Relaxed structures: Ga2AlN2As

A uniaxial stress strained Ga2AlN2As along [11-20]. Positive strain is tensile. Indices refer to the conventional cell of the ordered crystal (P3m1). The atoms and the rest of the lattice relaxed, so that the only stress is the imposed one.

Ga2AlN2As (P3m1), relaxed in PBE (CP2K):
{"group": "P3m1", "cell": {"a": 3.424, "c": 8.768}, "sites": [["Al", "1a", 0, 0, 0.3296], ["As", "1b", "1/3", "2/3", 0.7589], ["Ga", "1b", "1/3", "2/3", 0.0457], ["Ga", "1c", "2/3", "1/3", 0.6148], ["N", "1a", 0, 0, 0.1123], ["N", "1c", "2/3", "1/3", 0.3887]]}

Ga2AlN2As (P3m1), +1.2% uniaxial strain along [11-20], relaxed in PBEsol (VASP):
{"group": "Cm", "cell": {"a": 5.795, "b": 3.39, "c": 8.693, "beta": 90.3}, "sites": [["Al", "2a", 0.1667, 0.5, 0.33], ["As", "2a", 0.4991, 0.5, 0.761], ["Ga", "2a", 0.0002, 0, 0.0461], ["Ga", "2a", 0.3345, 0, 0.613], ["N", "2a", 0.1665, 0.5, 0.1111], ["N", "2a", 0.333, 0, 0.3888]]}

Ga2AlN2As (P3m1), +1.2% uniaxial strain along [11-20], relaxed in PBE (CP2K):
{"group": "Cm", "cell": {"a": 5.908, "b": 3.465, "c": 8.745, "beta": 90.34}, "sites": [["Al", "2a", 0.1667, 0.5, 0.3298], ["As", "2a", 0.4984, 0.5, 0.7584], ["Ga", "2a", 0.0003, 0, 0.0456], ["Ga", "2a", 0.3343, 0, 0.6154], ["N", "2a", 0.1668, 0.5, 0.112], ["N", "2a", 0.3335, 0, 0.3889]]}

Ga2AlN2As (P3m1), +2.4% uniaxial strain along [11-20], relaxed in PBEsol (VASP):
{"group": "Cm", "cell": {"a": 5.792, "b": 3.43, "c": 8.649, "beta": 90.63}, "sites": [["Al", "2a", 0.1667, 0.5, 0.3303], ["As", "2a", 0.4983, 0.5, 0.7598], ["Ga", "2a", 0.0002, 0, 0.0456], ["Ga", "2a", 0.3358, 0, 0.6145], ["N", "2a", 0.1662, 0.5, 0.1106], ["N", "2a", 0.3328, 0, 0.3892]]}

Ga2AlN2As (P3m1), +2.4% uniaxial strain along [11-20], relaxed in PBE (CP2K):
{"group": "Cm", "cell": {"a": 5.889, "b": 3.507, "c": 8.725, "beta": 90.65}, "sites": [["Al", "2a", 0.1666, 0.5, 0.3299], ["As", "2a", 0.4971, 0.5, 0.7579], ["Ga", "2a", 0.0009, 0, 0.0457], ["Ga", "2a", 0.3349, 0, 0.6158], ["N", "2a", 0.1671, 0.5, 0.1119], ["N", "2a", 0.3335, 0, 0.3889]]}

Ga2AlN2As (P3m1), +3.6% uniaxial strain along [11-20], relaxed in PBEsol (VASP):
{"group": "Cm", "cell": {"a": 5.781, "b": 3.47, "c": 8.623, "beta": 90.92}, "sites": [["Al", "2a", 0.1666, 0.5, 0.3304], ["As", "2a", 0.4975, 0.5, 0.7591], ["Ga", "2a", 0.0005, 0, 0.0457], ["Ga", "2a", 0.3366, 0, 0.6153], ["N", "2a", 0.1663, 0.5, 0.1103], ["N", "2a", 0.3325, 0, 0.3892]]}

Ga2AlN2As (P3m1), +3.6% uniaxial strain along [11-20], relaxed in PBE (CP2K):
{"group": "Cm", "cell": {"a": 5.871, "b": 3.548, "c": 8.704, "beta": 90.98}, "sites": [["Al", "2a", 0.1664, 0.5, 0.3299], ["As", "2a", 0.4961, 0.5, 0.7574], ["Ga", "2a", 0.001, 0, 0.0457], ["Ga", "2a", 0.3357, 0, 0.6164], ["N", "2a", 0.1672, 0.5, 0.1116], ["N", "2a", 0.3336, 0, 0.389]]}

Ga2AlN2As (P3m1), +3.6% uniaxial strain along [11-20], other dimensions held, relaxed in PBEsol (VASP):
{"group": "Cm", "cell": {"a": 5.801, "b": 3.47, "c": 8.732, "beta": 90.0}, "sites": [["Al", "2a", 0.1667, 0.5, 0.33], ["As", "2a", 0.4934, 0.5, 0.7587], ["Ga", "2a", 0.0041, 0, 0.0457], ["Ga", "2a", 0.3344, 0, 0.6145], ["N", "2a", 0.1691, 0.5, 0.1113], ["N", "2a", 0.3323, 0, 0.3899]]}

Ga2AlN2As (P3m1), +3.6% uniaxial strain along [11-20], other dimensions held, relaxed in PBE (CP2K):
{"group": "Cm", "cell": {"a": 5.931, "b": 3.548, "c": 8.769, "beta": 90.0}, "sites": [["Al", "2a", 0.1664, 0.5, 0.3297], ["As", "2a", 0.4948, 0.5, 0.7567], ["Ga", "2a", 0.0018, 0, 0.0457], ["Ga", "2a", 0.3348, 0, 0.6162], ["N", "2a", 0.1683, 0.5, 0.1122], ["N", "2a", 0.3339, 0, 0.3895]]}
